Relaxed structures: Ta2WMoN4

In Ta2WMoN4, one N atom in 16 (next to 6 Ta) was replaced by O, P or As. All runs used one cell of 32 atoms, in which the atoms and the lattice relaxed.

Ta2WMoN4 (P3m1), relaxed in r2SCAN (VASP):
{"group": "P3m1", "cell": {"a": 2.882, "c": 11.607}, "sites": [["Mo", "1a", 0, 0, 0.7479], ["N", "1b", "1/3", "2/3", 0.629], ["N", "1b", "1/3", "2/3", 0.8673], ["N", "1c", "2/3", "1/3", 0.129], ["N", "1c", "2/3", "1/3", 0.3758], ["Ta", "1a", 0, 0, 0.2515], ["Ta", "1a", 0, 0, 0.9985], ["W", "1a", 0, 0, 0.5012]]}

Ta2WMoN4 (P3m1), relaxed in PBEsol (VASP):
{"group": "P3m1", "cell": {"a": 2.869, "c": 11.52}, "sites": [["Mo", "1a", 0, 0, 0.7479], ["N", "1b", "1/3", "2/3", 0.1285], ["N", "1b", "1/3", "2/3", 0.3763], ["N", "1c", "2/3", "1/3", 0.6285], ["N", "1c", "2/3", "1/3", 0.8673], ["Ta", "1a", 0, 0, 0.2516], ["Ta", "1a", 0, 0, 0.9983], ["W", "1a", 0, 0, 0.5016]]}

O substituting for N (next to 6 Ta) in Ta2WMoN4 (P3m1), 1 in 16, relaxed in r2SCAN (VASP):
{"group": "P3m1", "cell": {"a": 5.756, "c": 11.658}, "sites": [["Mo", "1c", "2/3", "1/3", 0.2524], ["Mo", "3d", 0.1664, 0.3328, 0.2526], ["N", "1a", 0, 0, 0.625], ["N", "1b", "1/3", "2/3", 0.1325], ["N", "1b", "1/3", "2/3", 0.3712], ["N", "3d", 0.0008, 0.5004, 0.8703], ["N", "3d", 0.0009, 0.5004, 0.6244], ["N", "3d", 0.3333, 0.1667, 0.3712], ["N", "3d", 0.3339, 0.1669, 0.1338], ["O", "1a", 0, 0, 0.8677], ["Ta", "1c", "2/3", "1/3", 0.001], ["Ta", "1c", "2/3", "1/3", 0.7482], ["Ta", "3d", 0.1682, 0.3364, 0.7465], ["Ta", "3d", 0.1706, 0.3412, 0.004], ["W", "1c", "2/3", "1/3", 0.4982], ["W", "3d", 0.1658, 0.3317, 0.4985]]}

O substituting for N (next to 6 Ta) in Ta2WMoN4 (P3m1), 1 in 16, relaxed in PBEsol (VASP):
{"group": "P3m1", "cell": {"a": 5.73, "c": 11.565}, "sites": [["Mo", "1c", "2/3", "1/3", 0.2524], ["Mo", "3d", 0.1664, 0.3327, 0.2525], ["N", "1a", 0, 0, 0.624], ["N", "1b", "1/3", "2/3", 0.1318], ["N", "1b", "1/3", "2/3", 0.3712], ["N", "3d", 0.0008, 0.5004, 0.871], ["N", "3d", 0.0008, 0.5004, 0.6239], ["N", "3d", 0.3333, 0.1666, 0.3717], ["N", "3d", 0.3339, 0.1669, 0.1334], ["O", "1a", 0, 0, 0.8685], ["Ta", "1c", "2/3", "1/3", 0.0014], ["Ta", "1c", "2/3", "1/3", 0.7482], ["Ta", "3d", 0.1681, 0.3362, 0.7467], ["Ta", "3d", 0.1698, 0.3396, 0.0042], ["W", "1c", "2/3", "1/3", 0.4979], ["W", "3d", 0.1665, 0.333, 0.4981]]}

P substituting for N (next to 6 Ta) in Ta2WMoN4 (P3m1), 1 in 16, relaxed in r2SCAN (VASP):
{"group": "P3m1", "cell": {"a": 5.844, "c": 11.673}, "sites": [["Mo", "1c", "2/3", "1/3", 0.2521], ["Mo", "3d", 0.1662, 0.3324, 0.2547], ["N", "1a", 0, 0, 0.6244], ["N", "1b", "1/3", "2/3", 0.1436], ["N", "1b", "1/3", "2/3", 0.3815], ["N", "3d", 0.0012, 0.5006, 0.8687], ["N", "3d", 0.3346, 0.1673, 0.3699], ["N", "3d", 0.3351, 0.1676, 0.1342], ["N", "3d", 0.5021, 0.0042, 0.6178], ["P", "1a", 0, 0, 0.8768], ["Ta", "1c", "2/3", "1/3", 0.0005], ["Ta", "1c", "2/3", "1/3", 0.7478], ["Ta", "3d", 0.1725, 0.345, 0.7424], ["Ta", "3d", 0.177, 0.354, 0.0081], ["W", "1c", "2/3", "1/3", 0.4968], ["W", "3d", 0.1551, 0.3103, 0.4965]]}

P substituting for N (next to 6 Ta) in Ta2WMoN4 (P3m1), 1 in 16, relaxed in PBEsol (VASP):
{"group": "P3m1", "cell": {"a": 5.805, "c": 11.61}, "sites": [["Mo", "1c", "2/3", "1/3", 0.2524], ["Mo", "3d", 0.1662, 0.3324, 0.2546], ["N", "1a", 0, 0, 0.6227], ["N", "1b", "1/3", "2/3", 0.1425], ["N", "1b", "1/3", "2/3", 0.3775], ["N", "3d", 0.0016, 0.5008, 0.8699], ["N", "3d", 0.3344, 0.1672, 0.3704], ["N", "3d", 0.3351, 0.1676, 0.1344], ["N", "3d", 0.5024, 0.0048, 0.618], ["P", "1a", 0, 0, 0.876], ["Ta", "1c", "2/3", "1/3", 0.0008], ["Ta", "1c", "2/3", "1/3", 0.7482], ["Ta", "3d", 0.1726, 0.3451, 0.7419], ["Ta", "3d", 0.1757, 0.3513, 0.0088], ["W", "1c", "2/3", "1/3", 0.4967], ["W", "3d", 0.1592, 0.3184, 0.4963]]}

As substituting for N (next to 6 Ta) in Ta2WMoN4 (P3m1), 1 in 16, relaxed in r2SCAN (VASP):
{"group": "P3m1", "cell": {"a": 5.866, "c": 11.707}, "sites": [["As", "1a", 0, 0, 0.8778], ["Mo", "1c", "2/3", "1/3", 0.2524], ["Mo", "3d", 0.1655, 0.331, 0.2555], ["N", "1a", 0, 0, 0.6235], ["N", "1b", "1/3", "2/3", 0.1462], ["N", "1b", "1/3", "2/3", 0.3825], ["N", "3d", 0.0013, 0.5007, 0.8682], ["N", "3d", 0.3348, 0.1674, 0.37], ["N", "3d", 0.3357, 0.1679, 0.1347], ["N", "3d", 0.5024, 0.0049, 0.6166], ["Ta", "1c", "2/3", "1/3", 0.7474], ["Ta", "1c", "2/3", "1/3", 0.9999], ["Ta", "3d", 0.1741, 0.3482, 0.7395], ["Ta", "3d", 0.1804, 0.3608, 0.0112], ["W", "1c", "2/3", "1/3", 0.4962], ["W", "3d", 0.1546, 0.3091, 0.4957]]}

As substituting for N (next to 6 Ta) in Ta2WMoN4 (P3m1), 1 in 16, relaxed in PBEsol (VASP):
{"group": "P3m1", "cell": {"a": 5.825, "c": 11.653}, "sites": [["As", "1a", 0, 0, 0.8768], ["Mo", "1c", "2/3", "1/3", 0.2527], ["Mo", "3d", 0.1657, 0.3314, 0.2555], ["N", "1a", 0, 0, 0.6221], ["N", "1b", "1/3", "2/3", 0.145], ["N", "1b", "1/3", "2/3", 0.379], ["N", "3d", 0.0016, 0.5008, 0.8694], ["N", "3d", 0.3347, 0.1673, 0.3704], ["N", "3d", 0.3356, 0.1678, 0.1352], ["N", "3d", 0.5027, 0.0054, 0.6165], ["Ta", "1c", "2/3", "1/3", 0.0002], ["Ta", "1c", "2/3", "1/3", 0.7478], ["Ta", "3d", 0.1742, 0.3484, 0.739], ["Ta", "3d", 0.1787, 0.3574, 0.0119], ["W", "1c", "2/3", "1/3", 0.4961], ["W", "3d", 0.1579, 0.3158, 0.4955]]}
